Relaxed structures: TaWN2

In TaWN2, every W atom was replaced by Ti or V. Each began in the structure of TaWN2, and the atoms and the lattice relaxed within its symmetry.

TaWN2 (Cmc21), relaxed in BEEF-vdW (VASP):
{"group": "Cmc2_1", "cell": {"a": 5.798, "b": 5.828, "c": 5.059}, "sites": [["N", "8b", 0.2478, 0.3757, 0.6667], ["Ta", "4a", 0, 0.373, 0.9995], ["W", "4a", 0, 0.1267, 0.5004]]}

TaWN2 (Cmc21), relaxed in r2SCAN+SOC (our DFT code):
{"group": "Cmc2_1", "cell": {"a": 5.744, "b": 5.796, "c": 5.03}, "sites": [["N", "8b", 0.248, 0.3759, 0.6667], ["Ta", "4a", 0, 0.3728, 0.9996], ["W", "4a", 0, 0.1269, 0.5004]]}

TaWN2 (Cmc21), relaxed in HSEsol (our DFT code):
{"group": "Cmc2_1", "cell": {"a": 5.683, "b": 5.745, "c": 4.988}, "sites": [["N", "8b", 0.2482, 0.3761, 0.6668], ["Ta", "4a", 0, 0.3729, 0.999], ["W", "4a", 0, 0.1273, 0.5006]]}

TaWN2 (Cmc21), relaxed in AM05 (SIESTA):
{"group": "Cmc2_1", "cell": {"a": 5.721, "b": 5.762, "c": 5.001}, "sites": [["N", "8b", 0.2482, 0.3757, 0.6667], ["Ta", "4a", 0, 0.3733, 0.9996], ["W", "4a", 0, 0.1262, 0.5004]]}

TaTiN2 (Cmc21), relaxed in PBEsol (our DFT code):
{"group": "Cmc2_1", "cell": {"a": 5.54, "b": 5.793, "c": 5.023}, "sites": [["N", "8b", 0.2495, 0.3748, 0.6667], ["Ta", "4a", 0, 0.375, 0.0012], ["Ti", "4a", 0, 0.1258, 0.4988]]}

TaTiN2 (Cmc21), relaxed in BEEF-vdW (VASP):
{"group": "Cmc2_1", "cell": {"a": 5.607, "b": 5.858, "c": 5.081}, "sites": [["N", "8b", 0.2491, 0.3748, 0.6667], ["Ta", "4a", 0, 0.3753, 0.0014], ["Ti", "4a", 0, 0.1262, 0.4985]]}

TaTiN2 (Cmc21), relaxed in LDA (VASP):
{"group": "Cmc2_1", "cell": {"a": 5.508, "b": 5.762, "c": 4.996}, "sites": [["N", "8b", 0.2498, 0.375, 0.6666], ["Ta", "4a", 0, 0.3746, 0.0011], ["Ti", "4a", 0, 0.1255, 0.499]]}

TaTiN2 (Cmc21), relaxed in r2SCAN+SOC (our DFT code):
{"group": "Cmc2_1", "cell": {"a": 5.565, "b": 5.827, "c": 5.051}, "sites": [["N", "8b", 0.2493, 0.3746, 0.6667], ["Ta", "4a", 0, 0.3759, 0.0018], ["Ti", "4a", 0, 0.1267, 0.4982]]}

TaTiN2 (Cmc21), relaxed in HSE06 (our DFT code):
{"group": "Cmc2_1", "cell": {"a": 5.541, "b": 5.805, "c": 5.038}, "sites": [["N", "8b", 0.2497, 0.3746, 0.6669], ["Ta", "4a", 0, 0.3761, 0.0022], ["Ti", "4a", 0, 0.1279, 0.4973]]}

TaTiN2 (Cmc21), relaxed in HSEsol (our DFT code):
{"group": "Cmc2_1", "cell": {"a": 5.508, "b": 5.768, "c": 5.007}, "sites": [["N", "8b", 0.2499, 0.3747, 0.6669], ["Ta", "4a", 0, 0.3758, 0.002], ["Ti", "4a", 0, 0.1273, 0.4976]]}

TaTiN2 (Cmc21), relaxed in AM05 (SIESTA):
{"group": "Cmc2_1", "cell": {"a": 5.543, "b": 5.792, "c": 5.02}, "sites": [["N", "8b", 0.2493, 0.3748, 0.6667], ["Ta", "4a", 0, 0.3753, 0.0013], ["Ti", "4a", 0, 0.1257, 0.4987]]}

TaVN2 (Cmc21), relaxed in PBEsol (our DFT code):
{"group": "Cmc2_1", "cell": {"a": 5.5, "b": 5.666, "c": 4.918}, "sites": [["N", "8b", 0.2473, 0.1226, 0.1672], ["Ta", "4a", 0, 0.3708, 0.0009], ["V", "4a", 0, 0.1236, 0.4981]]}

TaVN2 (Cmc21), relaxed in r2SCAN+SOC (our DFT code):
{"group": "Cmc2_1", "cell": {"a": 5.524, "b": 5.693, "c": 4.942}, "sites": [["N", "8b", 0.2477, 0.123, 0.1671], ["Ta", "4a", 0, 0.3706, 0.0012], ["V", "4a", 0, 0.1236, 0.4979]]}

TaVN2 (Cmc21), relaxed in HSE06 (our DFT code):
{"group": "Cmc2_1", "cell": {"a": 5.497, "b": 5.664, "c": 4.922}, "sites": [["N", "8b", 0.2472, 0.1226, 0.1674], ["Ta", "4a", 0, 0.3702, 0.0011], ["V", "4a", 0, 0.1234, 0.4975]]}

TaVN2 (Cmc21), relaxed in HSEsol (our DFT code):
{"group": "Cmc2_1", "cell": {"a": 5.466, "b": 5.63, "c": 4.892}, "sites": [["N", "8b", 0.247, 0.1225, 0.1674], ["Ta", "4a", 0, 0.3703, 0.001], ["V", "4a", 0, 0.1233, 0.4976]]}

TaTiN2 (Cmc21), held on the lattice of TaWN2, relaxed in r2SCAN (our DFT code):
{"group": "Cmc2_1", "cell": {"a": 5.746, "b": 5.793, "c": 5.03}, "sites": [["N", "8b", 0.2484, 0.3744, 0.6667], ["Ta", "4a", 0, 0.3759, 0.0021], ["Ti", "4a", 0, 0.1269, 0.4978]]}

TaTiN2 (Cmc21), held on the lattice of TaWN2, relaxed in PBEsol (our DFT code):
{"group": "Cmc2_1", "cell": {"a": 5.721, "b": 5.769, "c": 5.006}, "sites": [["N", "8b", 0.2486, 0.3746, 0.6666], ["Ta", "4a", 0, 0.375, 0.0015], ["Ti", "4a", 0, 0.1259, 0.4985]]}

TaTiN2 (Cmc21), held on the lattice of TaWN2, relaxed in r2SCAN+SOC (our DFT code):
{"group": "Cmc2_1", "cell": {"a": 5.744, "b": 5.796, "c": 5.03}, "sites": [["N", "8b", 0.2484, 0.3744, 0.6667], ["Ta", "4a", 0, 0.3759, 0.0021], ["Ti", "4a", 0, 0.1268, 0.4978]]}

TaTiN2 (Cmc21), held on the lattice of TaWN2, relaxed in HSE06 (our DFT code):
{"group": "Cmc2_1", "cell": {"a": 5.715, "b": 5.775, "c": 5.016}, "sites": [["N", "8b", 0.2489, 0.3745, 0.667], ["Ta", "4a", 0, 0.3757, 0.0027], ["Ti", "4a", 0, 0.1286, 0.4967]]}

TaTiN2 (Cmc21), held on the lattice of TaWN2, relaxed in HSEsol (our DFT code):
{"group": "Cmc2_1", "cell": {"a": 5.683, "b": 5.745, "c": 4.988}, "sites": [["N", "8b", 0.2492, 0.3746, 0.6669], ["Ta", "4a", 0, 0.3754, 0.0024], ["Ti", "4a", 0, 0.1279, 0.4972]]}
